Relaxed structures: Ta5Pt3Si8

Biaxial strain was applied to Ta5Pt3Si8 in the (001) plane. Positive strain is tensile. Indices refer to the conventional cell of the ordered crystal (Pm). The atoms and the rest of the lattice relaxed, so that the only stress is the imposed one.

Ta5Pt3Si8 (Pm), +0.75% biaxial strain in the (001) plane, relaxed in r2SCAN (VASP):
{"group": "Pm", "cell": {"a": 6.649, "b": 3.561, "c": 10.295, "beta": 94.53}, "sites": [["Pt", "1a", 0.6115, 0, 0.2825], ["Pt", "1a", 0.654, 0, 0.8665], ["Pt", "1b", 0.977, 0.5, 0.5823], ["Si", "1a", 0.1903, 0, 0.7127], ["Si", "1a", 0.455, 0, 0.0518], ["Si", "1a", 0.7073, 0, 0.5389], ["Si", "1a", 0.9835, 0, 0.2094], ["Si", "1b", 0.3345, 0.5, 0.8796], ["Si", "1b", 0.495, 0.5, 0.4106], ["Si", "1b", 0.8732, 0.5, 0.8057], ["Si", "1b", 0.9212, 0.5, 0.3497], ["Ta", "1a", 0.072, 0, 0.9659], ["Ta", "1a", 0.2164, 0, 0.4262], ["Ta", "1b", 0.2572, 0.5, 0.1864], ["Ta", "1b", 0.4868, 0.5, 0.6539], ["Ta", "1b", 0.7652, 0.5, 0.0779]]}

Ta5Pt3Si8 (Pm), +0.75% biaxial strain in the (001) plane, relaxed in PBEsol (VASP):
{"group": "Pm", "cell": {"a": 6.6, "b": 3.546, "c": 10.295, "beta": 94.63}, "sites": [["Pt", "1a", 0.6125, 0, 0.2817], ["Pt", "1a", 0.6521, 0, 0.8641], ["Pt", "1b", 0.9848, 0.5, 0.5827], ["Si", "1a", 0.1905, 0, 0.714], ["Si", "1a", 0.4543, 0, 0.0519], ["Si", "1a", 0.7121, 0, 0.5428], ["Si", "1a", 0.9826, 0, 0.2085], ["Si", "1b", 0.3341, 0.5, 0.8802], ["Si", "1b", 0.4969, 0.5, 0.4109], ["Si", "1b", 0.8736, 0.5, 0.8048], ["Si", "1b", 0.916, 0.5, 0.3504], ["Ta", "1a", 0.07, 0, 0.9658], ["Ta", "1a", 0.217, 0, 0.4261], ["Ta", "1b", 0.2574, 0.5, 0.1866], ["Ta", "1b", 0.4832, 0.5, 0.6535], ["Ta", "1b", 0.7629, 0.5, 0.076]]}

Ta5Pt3Si8 (Pm), +1.5% biaxial strain in the (001) plane, relaxed in r2SCAN (VASP):
{"group": "Pm", "cell": {"a": 6.699, "b": 3.587, "c": 10.217, "beta": 94.62}, "sites": [["Pt", "1a", 0.6072, 0, 0.2822], ["Pt", "1a", 0.6562, 0, 0.8678], ["Pt", "1b", 0.9734, 0.5, 0.5819], ["Si", "1a", 0.1912, 0, 0.7112], ["Si", "1a", 0.455, 0, 0.0513], ["Si", "1a", 0.7066, 0, 0.5378], ["Si", "1a", 0.9848, 0, 0.2096], ["Si", "1b", 0.3339, 0.5, 0.8803], ["Si", "1b", 0.493, 0.5, 0.41], ["Si", "1b", 0.872, 0.5, 0.8064], ["Si", "1b", 0.9246, 0.5, 0.3487], ["Ta", "1a", 0.0723, 0, 0.9654], ["Ta", "1a", 0.2168, 0, 0.4274], ["Ta", "1b", 0.2568, 0.5, 0.1849], ["Ta", "1b", 0.4905, 0.5, 0.6553], ["Ta", "1b", 0.7655, 0.5, 0.0799]]}

Ta5Pt3Si8 (Pm), +1.5% biaxial strain in the (001) plane, relaxed in PBEsol (VASP):
{"group": "Pm", "cell": {"a": 6.649, "b": 3.573, "c": 10.218, "beta": 94.75}, "sites": [["Pt", "1a", 0.6102, 0, 0.2817], ["Pt", "1a", 0.6539, 0, 0.8651], ["Pt", "1b", 0.9825, 0.5, 0.5823], ["Si", "1a", 0.1914, 0, 0.7128], ["Si", "1a", 0.4543, 0, 0.0516], ["Si", "1a", 0.7117, 0, 0.5418], ["Si", "1a", 0.9837, 0, 0.2087], ["Si", "1b", 0.3332, 0.5, 0.881], ["Si", "1b", 0.4952, 0.5, 0.4102], ["Si", "1b", 0.8725, 0.5, 0.8054], ["Si", "1b", 0.9176, 0.5, 0.3493], ["Ta", "1a", 0.0702, 0, 0.9654], ["Ta", "1a", 0.2176, 0, 0.427], ["Ta", "1b", 0.2567, 0.5, 0.1855], ["Ta", "1b", 0.4858, 0.5, 0.6547], ["Ta", "1b", 0.7634, 0.5, 0.0773]]}

Ta5Pt3Si8 (Pm), +2.25% biaxial strain in the (001) plane, relaxed in r2SCAN (VASP):
{"group": "Pm", "cell": {"a": 6.748, "b": 3.614, "c": 10.138, "beta": 94.66}, "sites": [["Pt", "1a", 0.5995, 0, 0.2816], ["Pt", "1a", 0.6594, 0, 0.8694], ["Pt", "1b", 0.9677, 0.5, 0.5814], ["Si", "1a", 0.1923, 0, 0.7094], ["Si", "1a", 0.4551, 0, 0.0502], ["Si", "1a", 0.706, 0, 0.5359], ["Si", "1a", 0.9866, 0, 0.2097], ["Si", "1b", 0.3337, 0.5, 0.8808], ["Si", "1b", 0.4904, 0.5, 0.4096], ["Si", "1b", 0.871, 0.5, 0.8076], ["Si", "1b", 0.9299, 0.5, 0.3478], ["Ta", "1a", 0.0728, 0, 0.9648], ["Ta", "1a", 0.2167, 0, 0.429], ["Ta", "1b", 0.257, 0.5, 0.1825], ["Ta", "1b", 0.4964, 0.5, 0.6571], ["Ta", "1b", 0.7657, 0.5, 0.0831]]}

Ta5Pt3Si8 (Pm), +2.25% biaxial strain in the (001) plane, relaxed in PBEsol (VASP):
{"group": "Pm", "cell": {"a": 6.698, "b": 3.599, "c": 10.142, "beta": 94.83}, "sites": [["Pt", "1a", 0.6062, 0, 0.2816], ["Pt", "1a", 0.6563, 0, 0.8663], ["Pt", "1b", 0.9788, 0.5, 0.5821], ["Si", "1a", 0.1924, 0, 0.7114], ["Si", "1a", 0.4545, 0, 0.051], ["Si", "1a", 0.7112, 0, 0.5404], ["Si", "1a", 0.9851, 0, 0.209], ["Si", "1b", 0.3327, 0.5, 0.8817], ["Si", "1b", 0.493, 0.5, 0.4095], ["Si", "1b", 0.8715, 0.5, 0.8063], ["Si", "1b", 0.92, 0.5, 0.3483], ["Ta", "1a", 0.0705, 0, 0.9648], ["Ta", "1a", 0.2177, 0, 0.4283], ["Ta", "1b", 0.2564, 0.5, 0.1838], ["Ta", "1b", 0.4898, 0.5, 0.6561], ["Ta", "1b", 0.7639, 0.5, 0.0792]]}

Ta5Pt3Si8 (Pm), +2.25% biaxial strain in the (001) plane, other dimensions held, relaxed in r2SCAN (VASP):
{"group": "Pm", "cell": {"a": 6.748, "b": 3.614, "c": 10.374, "beta": 94.49}, "sites": [["Pt", "1a", 0.6035, 0, 0.2836], ["Pt", "1a", 0.6576, 0, 0.8711], ["Pt", "1b", 0.9677, 0.5, 0.5813], ["Si", "1a", 0.1923, 0, 0.708], ["Si", "1a", 0.4556, 0, 0.0527], ["Si", "1a", 0.7063, 0, 0.536], ["Si", "1a", 0.9855, 0, 0.2093], ["Si", "1b", 0.3327, 0.5, 0.876], ["Si", "1b", 0.491, 0.5, 0.4105], ["Si", "1b", 0.8698, 0.5, 0.807], ["Si", "1b", 0.9283, 0.5, 0.349], ["Ta", "1a", 0.0744, 0, 0.9654], ["Ta", "1a", 0.2151, 0, 0.4263], ["Ta", "1b", 0.2569, 0.5, 0.1857], ["Ta", "1b", 0.496, 0.5, 0.6554], ["Ta", "1b", 0.7673, 0.5, 0.0826]]}

Ta5Pt3Si8 (Pm), +2.25% biaxial strain in the (001) plane, other dimensions held, relaxed in PBEsol (VASP):
{"group": "Pm", "cell": {"a": 6.698, "b": 3.599, "c": 10.378, "beta": 94.56}, "sites": [["Pt", "1a", 0.6082, 0, 0.283], ["Pt", "1a", 0.6549, 0, 0.8682], ["Pt", "1b", 0.9769, 0.5, 0.5822], ["Si", "1a", 0.1923, 0, 0.7098], ["Si", "1a", 0.4549, 0, 0.0531], ["Si", "1a", 0.7112, 0, 0.5396], ["Si", "1a", 0.984, 0, 0.2084], ["Si", "1b", 0.3331, 0.5, 0.8772], ["Si", "1b", 0.4928, 0.5, 0.4105], ["Si", "1b", 0.8709, 0.5, 0.8062], ["Si", "1b", 0.9202, 0.5, 0.3499], ["Ta", "1a", 0.0722, 0, 0.9655], ["Ta", "1a", 0.2154, 0, 0.4261], ["Ta", "1b", 0.2563, 0.5, 0.1865], ["Ta", "1b", 0.4913, 0.5, 0.6546], ["Ta", "1b", 0.7653, 0.5, 0.0792]]}
